Relaxed structures: HfZr12Zn3

One point defect at a time was put into HfZr12Zn3: Zr-on-Zn antisite (site 1 of 2); C interstitial. The perfect cell has 32 atoms. Its lattice was held, and the atoms relaxed.

HfZr12Zn3 (P4/mmm), relaxed in r2SCAN+D3(BJ)-ATM:
{"group": "P4/mmm", "cell": {"a": 4.376, "c": 17.485}, "sites": [["Hf", "1a", 0, 0, 0], ["Zn", "1b", 0, 0, 0.5], ["Zn", "2g", 0, 0, 0.2566], ["Zr", "1c", 0.5, 0.5, 0], ["Zr", "1d", 0.5, 0.5, 0.5], ["Zr", "2h", 0.5, 0.5, 0.2576], ["Zr", "4i", 0, 0.5, 0.1308], ["Zr", "4i", 0, 0.5, 0.3778]]}

A neutral Zr-on-Zn antisite (site 1 of 2) in HfZr12Zn3 (P4/mmm), 32-atom cell, relaxed in r2SCAN (doubtful: the cell, or its vacuum, may be too small for this result):
{"group": "I4/mmm", "cell": {"a": 6.214, "c": 35.121}, "sites": [["Hf", "4e", 0, 0, 0.2501], ["Zn", "2a", 0, 0, 0], ["Zn", "4e", 0, 0, 0.1236], ["Zn", "4e", 0, 0, 0.3769], ["Zr", "2b", 0, 0, 0.5], ["Zr", "4c", 0, 0.5, 0], ["Zr", "4d", 0, 0.5, 0.25], ["Zr", "8g", 0, 0.5, 0.1234], ["Zr", "16m", 0.247, 0.247, 0.0629], ["Zr", "16m", 0.2499, 0.2499, 0.1852]]}

A neutral Zr-on-Zn antisite (site 1 of 2) in HfZr12Zn3 (P4/mmm), 32-atom cell, relaxed in PBEsol (doubtful: the cell, or its vacuum, may be too small for this result):
{"group": "I4/mmm", "cell": {"a": 6.134, "c": 34.651}, "sites": [["Hf", "4e", 0, 0, 0.2501], ["Zn", "2a", 0, 0, 0], ["Zn", "4e", 0, 0, 0.1236], ["Zn", "4e", 0, 0, 0.3768], ["Zr", "2b", 0, 0, 0.5], ["Zr", "4c", 0, 0.5, 0], ["Zr", "4d", 0, 0.5, 0.25], ["Zr", "8g", 0, 0.5, 0.1235], ["Zr", "16m", 0.2462, 0.2462, 0.0628], ["Zr", "16m", 0.2499, 0.2499, 0.185]]}

A neutral Zr-on-Zn antisite (site 1 of 2) in HfZr12Zn3 (P4/mmm), 32-atom cell, relaxed in r2SCAN+D3(BJ)-ATM (doubtful: the cell, or its vacuum, may be too small for this result):
{"group": "I4/mmm", "cell": {"a": 6.188, "c": 34.971}, "sites": [["Hf", "4e", 0, 0, 0.2501], ["Zn", "2a", 0, 0, 0], ["Zn", "4e", 0, 0, 0.1236], ["Zn", "4e", 0, 0, 0.3769], ["Zr", "2b", 0, 0, 0.5], ["Zr", "4c", 0, 0.5, 0], ["Zr", "4d", 0, 0.5, 0.25], ["Zr", "8g", 0, 0.5, 0.1233], ["Zr", "16m", 0.2468, 0.2468, 0.0629], ["Zr", "16m", 0.2498, 0.2498, 0.1851]]}

A neutral C interstitial in HfZr12Zn3 (P4/mmm), 32-atom cell, relaxed in r2SCAN:
{"group": "I4mm", "cell": {"a": 6.214, "c": 35.121}, "sites": [["C", "2a", 0, 0, 0.433], ["Hf", "4b", 0, 0.5, 0.0033], ["Zn", "4b", 0, 0.5, 0.1288], ["Zn", "4b", 0, 0.5, 0.2492], ["Zn", "4b", 0, 0.5, 0.3713], ["Zr", "2a", 0, 0, 0.001], ["Zr", "2a", 0, 0, 0.1291], ["Zr", "2a", 0, 0, 0.2507], ["Zr", "2a", 0, 0, 0.3697], ["Zr", "2a", 0, 0, 0.4995], ["Zr", "2a", 0, 0, 0.6302], ["Zr", "2a", 0, 0, 0.748], ["Zr", "2a", 0, 0, 0.8701], ["Zr", "8c", 0.2455, 0.2455, 0.9348], ["Zr", "8c", 0.2469, 0.2469, 0.8094], ["Zr", "8c", 0.2475, 0.2475, 0.1889], ["Zr", "8c", 0.248, 0.248, 0.5667]]}

A neutral C interstitial in HfZr12Zn3 (P4/mmm), 32-atom cell, relaxed in PBEsol:
{"group": "I4mm", "cell": {"a": 6.134, "c": 34.651}, "sites": [["C", "2a", 0, 0, 0.4338], ["Hf", "4b", 0, 0.5, 0.0031], ["Zn", "4b", 0, 0.5, 0.1288], ["Zn", "4b", 0, 0.5, 0.2492], ["Zn", "4b", 0, 0.5, 0.3714], ["Zr", "2a", 0, 0, 0.0009], ["Zr", "2a", 0, 0, 0.1287], ["Zr", "2a", 0, 0, 0.2503], ["Zr", "2a", 0, 0, 0.3698], ["Zr", "2a", 0, 0, 0.5001], ["Zr", "2a", 0, 0, 0.6297], ["Zr", "2a", 0, 0, 0.7484], ["Zr", "2a", 0, 0, 0.8699], ["Zr", "8c", 0.2447, 0.2447, 0.9343], ["Zr", "8c", 0.2478, 0.2478, 0.8094], ["Zr", "8c", 0.2481, 0.2481, 0.1889], ["Zr", "8c", 0.2485, 0.2485, 0.5671]]}

A neutral C interstitial in HfZr12Zn3 (P4/mmm), 32-atom cell, relaxed in r2SCAN+D3(BJ)-ATM:
{"group": "I4mm", "cell": {"a": 6.188, "c": 34.971}, "sites": [["C", "2a", 0, 0, 0.4331], ["Hf", "4b", 0, 0.5, 0.0033], ["Zn", "4b", 0, 0.5, 0.1288], ["Zn", "4b", 0, 0.5, 0.2492], ["Zn", "4b", 0, 0.5, 0.3713], ["Zr", "2a", 0, 0, 0.0012], ["Zr", "2a", 0, 0, 0.1291], ["Zr", "2a", 0, 0, 0.2507], ["Zr", "2a", 0, 0, 0.3696], ["Zr", "2a", 0, 0, 0.4996], ["Zr", "2a", 0, 0, 0.6303], ["Zr", "2a", 0, 0, 0.748], ["Zr", "2a", 0, 0, 0.87], ["Zr", "8c", 0.2451, 0.2451, 0.9346], ["Zr", "8c", 0.2469, 0.2469, 0.8094], ["Zr", "8c", 0.2475, 0.2475, 0.1889], ["Zr", "8c", 0.2481, 0.2481, 0.5669]]}
